Relaxed structures: V3Au

In V3Au, every V atom was replaced by Cr, Mo or W. Each began in the structure of V3Au, and the atoms and the lattice relaxed within its symmetry.

V3Au (Pm-3n), relaxed in BEEF-vdW (VASP):
{"group": "Pm-3n", "cell": {"a": 4.88}, "sites": [["Au", "2a", 0, 0, 0], ["V", "6c", 0, 0.5, 0.25]]}

V3Au (Pm-3n), relaxed in AM05 (VASP):
{"group": "Pm-3n", "cell": {"a": 4.802}, "sites": [["Au", "2a", 0, 0, 0], ["V", "6c", 0, 0.5, 0.25]]}

V3Au (Pm-3n), relaxed in r2SCAN+rVV10 (our DFT code):
{"group": "Pm-3n", "cell": {"a": 4.826}, "sites": [["Au", "2a", 0, 0, 0], ["V", "6c", 0, 0.5, 0.25]]}

V3Au (Pm-3n), relaxed in HSE06 (our DFT code):
{"group": "Pm-3n", "cell": {"a": 4.824}, "sites": [["Au", "2a", 0, 0, 0], ["V", "6c", 0, 0.5, 0.25]]}

V3Au (Pm-3n), relaxed in HSE03 (our DFT code):
{"group": "Pm-3n", "cell": {"a": 4.826}, "sites": [["Au", "2a", 0, 0, 0], ["V", "6c", 0, 0.5, 0.25]]}

V3Au (Pm-3n), relaxed in WC (SIESTA):
{"group": "Pm-3n", "cell": {"a": 4.825}, "sites": [["Au", "2a", 0, 0, 0], ["V", "6c", 0, 0.5, 0.25]]}

Cr3Au (Pm-3n), relaxed in r2SCAN (our DFT code):
{"group": "Pm-3n", "cell": {"a": 4.684}, "sites": [["Au", "2a", 0, 0, 0], ["Cr", "6c", 0, 0.5, 0.25]]}

Cr3Au (Pm-3n), relaxed in BEEF-vdW (VASP):
{"group": "Pm-3n", "cell": {"a": 4.73}, "sites": [["Au", "2a", 0, 0, 0], ["Cr", "6c", 0, 0.5, 0.25]]}

Cr3Au (Pm-3n), relaxed in AM05 (VASP):
{"group": "Pm-3n", "cell": {"a": 4.652}, "sites": [["Au", "2a", 0, 0, 0], ["Cr", "6c", 0, 0.5, 0.25]]}

Cr3Au (Pm-3n), relaxed in r2SCAN+rVV10 (our DFT code):
{"group": "Pm-3n", "cell": {"a": 4.671}, "sites": [["Au", "2a", 0, 0, 0], ["Cr", "6c", 0, 0.5, 0.25]]}

Cr3Au (Pm-3n), relaxed in HSE06 (our DFT code):
{"group": "Pm-3n", "cell": {"a": 4.655}, "sites": [["Au", "2a", 0, 0, 0], ["Cr", "6c", 0, 0.5, 0.25]]}

Cr3Au (Pm-3n), relaxed in HSE03 (our DFT code):
{"group": "Pm-3n", "cell": {"a": 4.659}, "sites": [["Au", "2a", 0, 0, 0], ["Cr", "6c", 0, 0.5, 0.25]]}

Cr3Au (Pm-3n), relaxed in WC (SIESTA):
{"group": "Pm-3n", "cell": {"a": 4.674}, "sites": [["Au", "2a", 0, 0, 0], ["Cr", "6c", 0, 0.5, 0.25]]}

Mo3Au (Pm-3n), relaxed in r2SCAN (our DFT code):
{"group": "Pm-3n", "cell": {"a": 5.026}, "sites": [["Au", "2a", 0, 0, 0], ["Mo", "6c", 0, 0.5, 0.25]]}

Mo3Au (Pm-3n), relaxed in PBEsol (our DFT code):
{"group": "Pm-3n", "cell": {"a": 4.995}, "sites": [["Au", "2a", 0, 0, 0], ["Mo", "6c", 0, 0.5, 0.25]]}

Mo3Au (Pm-3n), relaxed in AM05 (VASP):
{"group": "Pm-3n", "cell": {"a": 4.987}, "sites": [["Au", "2a", 0, 0, 0], ["Mo", "6c", 0, 0.5, 0.25]]}

Mo3Au (Pm-3n), relaxed in r2SCAN+rVV10 (our DFT code):
{"group": "Pm-3n", "cell": {"a": 5.012}, "sites": [["Au", "2a", 0, 0, 0], ["Mo", "6c", 0, 0.5, 0.25]]}

Mo3Au (Pm-3n), relaxed in HSE06 (our DFT code):
{"group": "Pm-3n", "cell": {"a": 4.999}, "sites": [["Au", "2a", 0, 0, 0], ["Mo", "6c", 0, 0.5, 0.25]]}

Mo3Au (Pm-3n), relaxed in HSE03 (our DFT code):
{"group": "Pm-3n", "cell": {"a": 5.003}, "sites": [["Au", "2a", 0, 0, 0], ["Mo", "6c", 0, 0.5, 0.25]]}

W3Au (Pm-3n), relaxed in r2SCAN+rVV10 (our DFT code):
{"group": "Pm-3n", "cell": {"a": 5.029}, "sites": [["Au", "2a", 0, 0, 0], ["W", "6c", 0, 0.5, 0.25]]}

W3Au (Pm-3n), relaxed in HSE03 (our DFT code):
{"group": "Pm-3n", "cell": {"a": 5.034}, "sites": [["Au", "2a", 0, 0, 0], ["W", "6c", 0, 0.5, 0.25]]}

Cr3Au (Pm-3n), held on the lattice of V3Au, spin-polarized, relaxed in r2SCAN (our DFT code):
{"group": "Pm-3n", "cell": {"a": 4.84}, "sites": [["Au", "2a", 0, 0, 0], ["Cr", "6c", 0, 0.5, 0.25]]}

Cr3Au (Pm-3n), held on the lattice of V3Au, spin-polarized, relaxed in PBEsol (our DFT code):
{"group": "Pm-3n", "cell": {"a": 4.808}, "sites": [["Au", "2a", 0, 0, 0], ["Cr", "6c", 0, 0.5, 0.25]]}

Cr3Au (Pm-3n), held on the lattice of V3Au, spin-polarized, relaxed in AM05 (VASP):
{"group": "Pm-3n", "cell": {"a": 4.802}, "sites": [["Au", "2a", 0, 0, 0], ["Cr", "6c", 0, 0.5, 0.25]]}

Cr3Au (Pm-3n), held on the lattice of V3Au, spin-polarized, relaxed in r2SCAN+rVV10 (our DFT code):
{"group": "Pm-3n", "cell": {"a": 4.826}, "sites": [["Au", "2a", 0, 0, 0], ["Cr", "6c", 0, 0.5, 0.25]]}

Cr3Au (Pm-3n), held on the lattice of V3Au, spin-polarized, relaxed in HSE06 (our DFT code) (doubtful):
{"group": "Pm-3n", "cell": {"a": 4.824}, "sites": [["Au", "2a", 0, 0, 0], ["Cr", "6c", 0, 0.5, 0.25]]}

Cr3Au (Pm-3n), held on the lattice of V3Au, spin-polarized, relaxed in HSE03 (our DFT code) (doubtful):
{"group": "Pm-3n", "cell": {"a": 4.826}, "sites": [["Au", "2a", 0, 0, 0], ["Cr", "6c", 0, 0.5, 0.25]]}
